Computed properties of BaZnInSn (R3m)

BaZnInSn was derived from BaPdInSn (R3m) by replacing Pd by Zn.

Method
Structure relaxed by r2SCAN in our DFT code. Relaxed separately: PBEsol (our DFT code).

Computing times, on virtual CPUs of a shared AMD EPYC server
Method | k-points | One run
r2SCAN (our DFT code) | 10×10×10 | 1.8 min on 1 CPU
PBEsol (our DFT code) | 10×10×10 | 61 s on 1 CPU
SCAN (VASP) | 10×10×10 | not given
TM (VASP) | 10×10×10 | not given
HSE06 (our DFT code) | 8×8×8 | 52 s on 6 CPUs
One run is the wall time to compute the 4-atom cell from scratch, at fixed geometry with those k-points, plus any analysis of its bands, orbitals and charges, which differs between methods.

The plasma energy is the unscreened one, from the bands' slopes on the Fermi surface, which was sampled on a fine grid of its own, and not on the k-mesh. It is not the plasmon's energy, which is shifted by transitions between bands. Among metals that have been measured, Drude fits to optical data mostly come within 10% of such values for simple and noble metals. They are up to about 40% lower for transition metals and their compounds, and lower still for strongly correlated ones. The mean over directions is a root mean square. The resistivity is only the part that phonons cause in a perfect, ordered crystal, by the Boltzmann equation with harmonic phonons and no thermal expansion. In tests, half of 74 compounds measured 1.1 to 2 times r2SCAN's value, or 1.2 to 2.1 times PBEsol's, in part from their defects. A quarter measured more, carbides often several times as much, and a few about a third less than was computed. The mean over directions is the inverse of the mean conductivity, and is near a polycrystal's value.

Structure
The crystal is trigonal (R3m). Its primitive cell in extended XYZ format, in Å:
4
Lattice="-2.3487 4.068 0 2.3487 4.068 0 -2.3487 -1.356 -6.3551" pbc="T T T"
Zn -2.349 4.068 -4.211
In -2.349 1.356 -3.481
Sn 0 2.712 -2.22
Ba 0 2.712 -6.252

Properties
Method | Formation energy (eV/atom) | Volume per atom (Å³) | Resistivity from phonons at 300 K (mean over directions), in μΩ cm | Drude plasma energy (mean over directions), in eV
r2SCAN | −0.383 | 30.36 | 58.3 | 3.50
PBEsol | −0.335 | 29.07 | 61.4 | 3.64

It has no band gap in r2SCAN. It has none in HSE06 either.

Stability
At 0 K, r2SCAN finds no imaginary vibration in a supercell of 256 atoms.